Relaxed structures: RuCoSi2

One point defect at a time was put into RuCoSi2: Si vacancy (next to 3 Co, 4 Ru and 6 Si); Co vacancy. The perfect cell has 32 atoms. Its lattice was held, and the atoms relaxed.

A neutral Co vacancy in RuCoSi2 (P21), 32-atom cell, spin-polarized, relaxed in PBEsol:
31
Lattice="4.5575 4.561 4.5509 -4.5575 4.561 -4.5509 -4.5759 -4.561 4.5694" pbc="T T T"
Co -2.883 3.939 -2.786
Ru -8.479 0.635 -0.538
Ru -3.911 0.629 -0.548
Ru -3.887 5.236 -0.543
Si -2.984 3.017 -0.423
Si -6.152 0.704 0.417
Si -1.59 0.73 0.434
Si -1.609 5.316 0.381
Ru -0.683 7.499 0.534
Ru -5.228 2.888 0.566
Ru -0.659 2.899 0.579
Co -2.897 -0.619 1.785
Co -2.9 3.944 1.79
Co 1.651 3.918 1.815
Si 0.771 6.118 1.825
Si -3.808 1.545 1.874
Si 0.91 1.625 1.885
Si -5.38 -0.723 2.719
Si -0.763 -0.702 2.706
Si -0.808 3.842 2.718
Co -1.693 1.645 2.803
Co -1.667 6.24 2.777
Ru -3.936 0.602 4.014
Si -3.015 2.983 4.149
Si 1.631 2.955 4.051
Si -2.988 -1.569 4.169
Si -1.589 0.69 5
Ru -0.658 2.906 5.112
Si 0.775 1.566 6.417
Si -0.849 -0.789 7.307
Co -1.699 1.657 7.332
